Relaxed structures: Cr3Ge

In Cr3Ge, one Ge atom in 8 was replaced by Al, As or Sb. All runs used one cell of 32 atoms, in which the atoms and the lattice relaxed.

Cr3Ge (Pm-3n), relaxed in LDA (VASP):
{"group": "Pm-3n", "cell": {"a": 4.495}, "sites": [["Cr", "6d", 0, 0.25, 0.5], ["Ge", "2a", 0, 0, 0]]}

Cr3Ge (Pm-3n), relaxed in r2SCAN+rVV10+SOC (our DFT code):
{"group": "Pm-3n", "cell": {"a": 4.535}, "sites": [["Cr", "6d", 0, 0.25, 0.5], ["Ge", "2a", 0, 0, 0]]}

Al substituting for Ge in Cr3Ge (Pm-3n), 1 in 8, relaxed in r2SCAN (our DFT code):
{"group": "Im-3", "cell": {"a": 9.096}, "sites": [["Al", "2a", 0, 0, 0], ["Cr", "24g", 0, 0.1247, 0.2504], ["Cr", "24g", 0, 0.3749, 0.2495], ["Ge", "6b", 0, 0, 0.5], ["Ge", "8c", 0.25, 0.25, 0.25]]}

Al substituting for Ge in Cr3Ge (Pm-3n), 1 in 8, relaxed in PBEsol (our DFT code):
{"group": "Im-3", "cell": {"a": 9.061}, "sites": [["Al", "2a", 0, 0, 0], ["Cr", "24g", 0, 0.1248, 0.2504], ["Cr", "24g", 0, 0.3748, 0.2496], ["Ge", "6b", 0, 0, 0.5], ["Ge", "8c", 0.25, 0.25, 0.25]]}

Al substituting for Ge in Cr3Ge (Pm-3n), 1 in 8, relaxed in LDA (VASP):
{"group": "Im-3", "cell": {"a": 8.99}, "sites": [["Al", "2a", 0, 0, 0], ["Cr", "24g", 0, 0.1245, 0.2501], ["Cr", "24g", 0, 0.3749, 0.2495], ["Ge", "6b", 0, 0, 0.5], ["Ge", "8c", 0.25, 0.25, 0.25]]}

Al substituting for Ge in Cr3Ge (Pm-3n), 1 in 8, relaxed in r2SCAN+rVV10+SOC (our DFT code):
{"group": "Im-3", "cell": {"a": 9.075}, "sites": [["Al", "2a", 0, 0, 0], ["Cr", "24g", 0, 0.1247, 0.2504], ["Cr", "24g", 0, 0.3749, 0.2495], ["Ge", "6b", 0, 0, 0.5], ["Ge", "8c", 0.25, 0.25, 0.25]]}

Al substituting for Ge in Cr3Ge (Pm-3n), 1 in 8, relaxed in HSE06 (our DFT code):
{"group": "Im-3", "cell": {"a": 9.031}, "sites": [["Al", "2a", 0, 0, 0], ["Cr", "24g", 0, 0.1245, 0.2506], ["Cr", "24g", 0, 0.3748, 0.2493], ["Ge", "6b", 0, 0, 0.5], ["Ge", "8c", 0.25, 0.25, 0.25]]}

As substituting for Ge in Cr3Ge (Pm-3n), 1 in 8, relaxed in r2SCAN (our DFT code):
{"group": "Im-3", "cell": {"a": 9.091}, "sites": [["As", "2a", 0, 0, 0], ["Cr", "24g", 0, 0.125, 0.2498], ["Cr", "24g", 0, 0.3751, 0.2502], ["Ge", "6b", 0, 0, 0.5], ["Ge", "8c", 0.25, 0.25, 0.25]]}

As substituting for Ge in Cr3Ge (Pm-3n), 1 in 8, relaxed in PBEsol (our DFT code):
{"group": "Im-3", "cell": {"a": 9.055}, "sites": [["As", "2a", 0, 0, 0], ["Cr", "24g", 0, 0.125, 0.2497], ["Cr", "24g", 0, 0.3751, 0.2501], ["Ge", "6b", 0, 0, 0.5], ["Ge", "8c", 0.25, 0.25, 0.25]]}

As substituting for Ge in Cr3Ge (Pm-3n), 1 in 8, relaxed in LDA (VASP):
{"group": "Im-3", "cell": {"a": 8.987}, "sites": [["As", "2a", 0, 0, 0], ["Cr", "24g", 0, 0.125, 0.2496], ["Cr", "24g", 0, 0.3751, 0.2501], ["Ge", "6b", 0, 0, 0.5], ["Ge", "8c", 0.25, 0.25, 0.25]]}

As substituting for Ge in Cr3Ge (Pm-3n), 1 in 8, relaxed in r2SCAN+rVV10+SOC (our DFT code):
{"group": "Im-3", "cell": {"a": 9.069}, "sites": [["As", "2a", 0, 0, 0], ["Cr", "24g", 0, 0.125, 0.2498], ["Cr", "24g", 0, 0.3751, 0.2502], ["Ge", "6b", 0, 0, 0.5], ["Ge", "8c", 0.25, 0.25, 0.25]]}

As substituting for Ge in Cr3Ge (Pm-3n), 1 in 8, relaxed in HSE06 (our DFT code):
{"group": "Im-3", "cell": {"a": 9.026}, "sites": [["As", "2a", 0, 0, 0], ["Cr", "24g", 0, 0.125, 0.2495], ["Cr", "24g", 0, 0.3751, 0.2502], ["Ge", "6b", 0, 0, 0.5], ["Ge", "8c", 0.25, 0.25, 0.25]]}

Sb substituting for Ge in Cr3Ge (Pm-3n), 1 in 8, relaxed in r2SCAN (our DFT code):
{"group": "Im-3", "cell": {"a": 9.146}, "sites": [["Cr", "24g", 0, 0.1283, 0.2568], ["Cr", "24g", 0, 0.3749, 0.2503], ["Ge", "6b", 0, 0, 0.5], ["Ge", "8c", 0.25, 0.25, 0.25], ["Sb", "2a", 0, 0, 0]]}

Sb substituting for Ge in Cr3Ge (Pm-3n), 1 in 8, relaxed in PBEsol (our DFT code):
{"group": "Im-3", "cell": {"a": 9.11}, "sites": [["Cr", "24g", 0, 0.1285, 0.2566], ["Cr", "24g", 0, 0.3748, 0.2503], ["Ge", "6b", 0, 0, 0.5], ["Ge", "8c", 0.25, 0.25, 0.25], ["Sb", "2a", 0, 0, 0]]}

Sb substituting for Ge in Cr3Ge (Pm-3n), 1 in 8, relaxed in LDA (VASP):
{"group": "Im-3", "cell": {"a": 9.042}, "sites": [["Cr", "24g", 0, 0.1294, 0.2567], ["Cr", "24g", 0, 0.3744, 0.2502], ["Ge", "6b", 0, 0, 0.5], ["Ge", "8c", 0.25, 0.25, 0.25], ["Sb", "2a", 0, 0, 0]]}

Sb substituting for Ge in Cr3Ge (Pm-3n), 1 in 8, relaxed in r2SCAN+rVV10+SOC (our DFT code):
{"group": "Im-3", "cell": {"a": 9.124}, "sites": [["Cr", "24g", 0, 0.1283, 0.2567], ["Cr", "24g", 0, 0.3749, 0.2502], ["Ge", "6b", 0, 0, 0.5], ["Ge", "8c", 0.25, 0.25, 0.25], ["Sb", "2a", 0, 0, 0]]}

Sb substituting for Ge in Cr3Ge (Pm-3n), 1 in 8, relaxed in HSE06 (our DFT code):
{"group": "Im-3", "cell": {"a": 9.081}, "sites": [["Cr", "24g", 0, 0.1282, 0.2569], ["Cr", "24g", 0, 0.3749, 0.2502], ["Ge", "6b", 0, 0, 0.5], ["Ge", "8c", 0.25, 0.25, 0.25], ["Sb", "2a", 0, 0, 0]]}
